Relaxed structures: MoN

In MoN, one N atom in 12 was replaced by C, O or F. All runs used one cell of 24 atoms, in which the atoms and the lattice relaxed.

MoN (Pm-3m), relaxed in PBEsol+D3(BJ)-ATM (our DFT code):
{"group": "Pm-3m", "cell": {"a": 4.056}, "sites": [["Mo", "3c", 0, 0.5, 0.5], ["N", "3d", 0, 0, 0.5]]}

MoN (Pm-3m), relaxed in r2SCAN+rVV10 (our DFT code):
{"group": "Pm-3m", "cell": {"a": 4.087}, "sites": [["Mo", "3c", 0, 0.5, 0.5], ["N", "3d", 0, 0, 0.5]]}

MoN (Pm-3m), relaxed in HSE06 (our DFT code):
{"group": "Pm-3m", "cell": {"a": 4.065}, "sites": [["Mo", "3c", 0, 0.5, 0.5], ["N", "3d", 0, 0, 0.5]]}

MoN (Pm-3m), relaxed in HISS (our DFT code):
{"group": "Pm-3m", "cell": {"a": 4.05}, "sites": [["Mo", "3c", 0, 0.5, 0.5], ["N", "3d", 0, 0, 0.5]]}

MoN (Pm-3m), relaxed in rev-vdW-DF2 (CP2K):
{"group": "Pm-3m", "cell": {"a": 4.113}, "sites": [["Mo", "3c", 0, 0.5, 0.5], ["N", "3d", 0, 0, 0.5]]}

C substituting for N in MoN (Pm-3m), 1 in 12, relaxed in r2SCAN (our DFT code):
{"group": "I4/mmm", "cell": {"a": 8.212, "c": 8.191}, "sites": [["C", "2b", 0, 0, 0.5], ["Mo", "8f", 0.25, 0.25, 0.25], ["Mo", "8i", 0, 0.2504, 0], ["Mo", "8j", 0, 0.2499, 0.5], ["N", "2a", 0, 0, 0], ["N", "4c", 0, 0.5, 0], ["N", "16n", 0, 0.2507, 0.2494]]}

C substituting for N in MoN (Pm-3m), 1 in 12, relaxed in PBEsol (GPAW):
{"group": "I4/mmm", "cell": {"a": 8.167, "c": 8.144}, "sites": [["C", "2b", 0, 0, 0.5], ["Mo", "8f", 0.25, 0.25, 0.25], ["Mo", "8i", 0, 0.2503, 0], ["Mo", "8j", 0, 0.2504, 0.5], ["N", "2a", 0, 0, 0], ["N", "4c", 0, 0.5, 0], ["N", "16n", 0, 0.2506, 0.2495]]}

C substituting for N in MoN (Pm-3m), 1 in 12, relaxed in PBEsol+D3(BJ)-ATM (our DFT code):
{"group": "I4/mmm", "cell": {"a": 8.137, "c": 8.115}, "sites": [["C", "2b", 0, 0, 0.5], ["Mo", "8f", 0.25, 0.25, 0.25], ["Mo", "8i", 0, 0.2503, 0], ["Mo", "8j", 0, 0.2503, 0.5], ["N", "2a", 0, 0, 0], ["N", "4c", 0, 0.5, 0], ["N", "16n", 0, 0.2506, 0.2495]]}

C substituting for N in MoN (Pm-3m), 1 in 12, relaxed in r2SCAN+rVV10 (our DFT code):
{"group": "I4/mmm", "cell": {"a": 8.198, "c": 8.177}, "sites": [["C", "2b", 0, 0, 0.5], ["Mo", "8f", 0.25, 0.25, 0.25], ["Mo", "8i", 0, 0.2504, 0], ["Mo", "8j", 0, 0.25, 0.5], ["N", "2a", 0, 0, 0], ["N", "4c", 0, 0.5, 0], ["N", "16n", 0, 0.2507, 0.2494]]}

C substituting for N in MoN (Pm-3m), 1 in 12, relaxed in HSE06 (our DFT code):
{"group": "I4/mmm", "cell": {"a": 8.155, "c": 8.135}, "sites": [["C", "2b", 0, 0, 0.5], ["Mo", "8f", 0.25, 0.25, 0.25], ["Mo", "8i", 0, 0.2504, 0], ["Mo", "8j", 0, 0.25, 0.5], ["N", "2a", 0, 0, 0], ["N", "4c", 0, 0.5, 0], ["N", "16n", 0, 0.2507, 0.2494]]}

C substituting for N in MoN (Pm-3m), 1 in 12, relaxed in HISS (our DFT code):
{"group": "I4/mmm", "cell": {"a": 8.122, "c": 8.106}, "sites": [["C", "2b", 0, 0, 0.5], ["Mo", "8f", 0.25, 0.25, 0.25], ["Mo", "8i", 0, 0.2504, 0], ["Mo", "8j", 0, 0.2498, 0.5], ["N", "2a", 0, 0, 0], ["N", "4c", 0, 0.5, 0], ["N", "16n", 0, 0.2509, 0.2493]]}

O substituting for N in MoN (Pm-3m), 1 in 12, relaxed in r2SCAN (our DFT code):
{"group": "I4/mmm", "cell": {"a": 8.204, "c": 8.158}, "sites": [["Mo", "8f", 0.25, 0.25, 0.25], ["Mo", "8i", 0, 0.248, 0], ["Mo", "8j", 0, 0.2577, 0.5], ["N", "2a", 0, 0, 0], ["N", "4c", 0, 0.5, 0], ["N", "16n", 0, 0.2493, 0.2509], ["O", "2b", 0, 0, 0.5]]}

O substituting for N in MoN (Pm-3m), 1 in 12, relaxed in PBEsol (GPAW):
{"group": "I4/mmm", "cell": {"a": 8.155, "c": 8.117}, "sites": [["Mo", "8f", 0.25, 0.25, 0.25], ["Mo", "8i", 0, 0.2482, 0], ["Mo", "8j", 0, 0.257, 0.5], ["N", "2a", 0, 0, 0], ["N", "4c", 0, 0.5, 0], ["N", "16n", 0, 0.2495, 0.2508], ["O", "2b", 0, 0, 0.5]]}

O substituting for N in MoN (Pm-3m), 1 in 12, relaxed in PBEsol+D3(BJ)-ATM (our DFT code):
{"group": "I4/mmm", "cell": {"a": 8.126, "c": 8.089}, "sites": [["Mo", "8f", 0.25, 0.25, 0.25], ["Mo", "8i", 0, 0.2483, 0], ["Mo", "8j", 0, 0.2566, 0.5], ["N", "2a", 0, 0, 0], ["N", "4c", 0, 0.5, 0], ["N", "16n", 0, 0.2494, 0.2508], ["O", "2b", 0, 0, 0.5]]}

O substituting for N in MoN (Pm-3m), 1 in 12, relaxed in r2SCAN+rVV10 (our DFT code):
{"group": "I4/mmm", "cell": {"a": 8.189, "c": 8.146}, "sites": [["Mo", "8f", 0.25, 0.25, 0.25], ["Mo", "8i", 0, 0.248, 0], ["Mo", "8j", 0, 0.2574, 0.5], ["N", "2a", 0, 0, 0], ["N", "4c", 0, 0.5, 0], ["N", "16n", 0, 0.2493, 0.2509], ["O", "2b", 0, 0, 0.5]]}

O substituting for N in MoN (Pm-3m), 1 in 12, relaxed in HSE06 (our DFT code):
{"group": "I4/mmm", "cell": {"a": 8.148, "c": 8.102}, "sites": [["Mo", "8f", 0.25, 0.25, 0.25], ["Mo", "8i", 0, 0.248, 0], ["Mo", "8j", 0, 0.2578, 0.5], ["N", "2a", 0, 0, 0], ["N", "4c", 0, 0.5, 0], ["N", "16n", 0, 0.2495, 0.251], ["O", "2b", 0, 0, 0.5]]}

O substituting for N in MoN (Pm-3m), 1 in 12, relaxed in HISS (our DFT code):
{"group": "I4/mmm", "cell": {"a": 8.12, "c": 8.07}, "sites": [["Mo", "8f", 0.25, 0.25, 0.25], ["Mo", "8i", 0, 0.2478, 0], ["Mo", "8j", 0, 0.258, 0.5], ["N", "2a", 0, 0, 0], ["N", "4c", 0, 0.5, 0], ["N", "16n", 0, 0.249, 0.251], ["O", "2b", 0, 0, 0.5]]}

F substituting for N in MoN (Pm-3m), 1 in 12, relaxed in r2SCAN (our DFT code):
{"group": "I4/mmm", "cell": {"a": 8.287, "c": 8.102}, "sites": [["F", "2b", 0, 0, 0.5], ["Mo", "8f", 0.25, 0.25, 0.25], ["Mo", "8i", 0, 0.2432, 0], ["Mo", "8j", 0, 0.2708, 0.5], ["N", "2a", 0, 0, 0], ["N", "4c", 0, 0.5, 0], ["N", "16n", 0, 0.2489, 0.2519]]}

F substituting for N in MoN (Pm-3m), 1 in 12, relaxed in PBEsol (GPAW):
{"group": "I4/mmm", "cell": {"a": 8.227, "c": 8.068}, "sites": [["F", "2b", 0, 0, 0.5], ["Mo", "8f", 0.25, 0.25, 0.25], ["Mo", "8i", 0, 0.2443, 0], ["Mo", "8j", 0, 0.2695, 0.5], ["N", "2a", 0, 0, 0], ["N", "4c", 0, 0.5, 0], ["N", "16n", 0, 0.2493, 0.2517]]}

F substituting for N in MoN (Pm-3m), 1 in 12, relaxed in PBEsol+D3(BJ)-ATM (our DFT code):
{"group": "I4/mmm", "cell": {"a": 8.195, "c": 8.045}, "sites": [["F", "2b", 0, 0, 0.5], ["Mo", "8f", 0.25, 0.25, 0.25], ["Mo", "8i", 0, 0.2446, 0], ["Mo", "8j", 0, 0.2686, 0.5], ["N", "2a", 0, 0, 0], ["N", "4c", 0, 0.5, 0], ["N", "16n", 0, 0.2491, 0.2516]]}

F substituting for N in MoN (Pm-3m), 1 in 12, relaxed in r2SCAN+rVV10 (our DFT code):
{"group": "I4/mmm", "cell": {"a": 8.268, "c": 8.092}, "sites": [["F", "2b", 0, 0, 0.5], ["Mo", "8f", 0.25, 0.25, 0.25], ["Mo", "8i", 0, 0.2435, 0], ["Mo", "8j", 0, 0.2702, 0.5], ["N", "2a", 0, 0, 0], ["N", "4c", 0, 0.5, 0], ["N", "16n", 0, 0.2488, 0.2519]]}

F substituting for N in MoN (Pm-3m), 1 in 12, relaxed in HSE06 (our DFT code):
{"group": "I4/mmm", "cell": {"a": 8.235, "c": 8.045}, "sites": [["F", "2b", 0, 0, 0.5], ["Mo", "8f", 0.25, 0.25, 0.25], ["Mo", "8i", 0, 0.2431, 0], ["Mo", "8j", 0, 0.2712, 0.5], ["N", "2a", 0, 0, 0], ["N", "4c", 0, 0.5, 0], ["N", "16n", 0, 0.2488, 0.252]]}

F substituting for N in MoN (Pm-3m), 1 in 12, relaxed in HISS (our DFT code):
{"group": "I4/mmm", "cell": {"a": 8.209, "c": 8.008}, "sites": [["F", "2b", 0, 0, 0.5], ["Mo", "8f", 0.25, 0.25, 0.25], ["Mo", "8i", 0, 0.2424, 0], ["Mo", "8j", 0, 0.2712, 0.5], ["N", "2a", 0, 0, 0], ["N", "4c", 0, 0.5, 0], ["N", "16n", 0, 0.2482, 0.2523]]}

F substituting for N in MoN (Pm-3m), 1 in 12, relaxed in rev-vdW-DF2 (CP2K):
{"group": "I4/mmm", "cell": {"a": 8.319, "c": 8.148}, "sites": [["F", "2b", 0, 0, 0.5], ["Mo", "8f", 0.25, 0.25, 0.25], ["Mo", "8i", 0, 0.2441, 0], ["Mo", "8j", 0, 0.2696, 0.5], ["N", "2a", 0, 0, 0], ["N", "4c", 0, 0.5, 0], ["N", "16n", 0, 0.2493, 0.2516]]}
